Monoclinic VSnSe2S2 from first principles

VSnSe2S2 was derived from VSnSe4 (P2/m; itself made from SnSe2 by substitution) by making a 2 + 2 superlattice of Se and S (100) planes ({0001} on the underlying hexagonal axes).

PBE+D3(BJ): plane-wave DFT (VASP), gave the structure
r2SCAN: meta-GGA DFT (VASP), at the PBE+D3(BJ) geometry
LDA: plane-wave DFT (GPAW), at the PBE+D3(BJ) geometry

Computing times, on virtual CPUs of a shared server
Method | k-points | One run
PBE+D3(BJ) (VASP) | 9×5×3 | not given
LDA (GPAW) | 9×5×3 | 6.8 min on 8 CPUs
r2SCAN (VASP) | 9×5×3 | not given
One run is the wall time to compute the 12-atom cell from scratch, at fixed geometry with those k-points, plus any analysis of its bands, orbitals and charges, which differs between methods.

The density of states is a broadened average over interpolated bands, and can be 20% or more from the value at the Fermi level itself. The formation energy's elemental references include the S8 molecule. The spins were started parallel, and another order may lie lower.

Property | PBE+D3(BJ) | r2SCAN | LDA
Formation energy (eV/atom) | −0.539 | n/a | n/a
Spin moment per atom (μB) | 0.14 | 0.18 | 0.08
Volume per atom (Å³) | 20.90 | n/a | n/a
Density of states within 0.4 eV of E_F (states/eV per atom) | 0.54 | 0.47 | 0.58

It has no band gap in PBE+D3(BJ), and the states at the Fermi level are mainly V d.

data_VSnSe2S2
_symmetry_space_group_name_H-M 'P2/m'
_symmetry_Int_Tables_number 10
_cell_length_a 6.45
_cell_length_b 3.483
_cell_length_c 11.165
_cell_angle_alpha 90
_cell_angle_beta 91.44
_cell_angle_gamma 90
loop_
_atom_site_label
_atom_site_fract_x
_atom_site_fract_y
_atom_site_fract_z
V1 0 0 0
V2 0 0 0.5
S1 0.3051 0 0.625
Se1 0.3002 0 0.1427
Se2 0.8524 0.5 0.1358
S2 0.1455 0.5 0.3794
Sn1 0.5 0.5 0
Sn2 0.5 0.5 0.5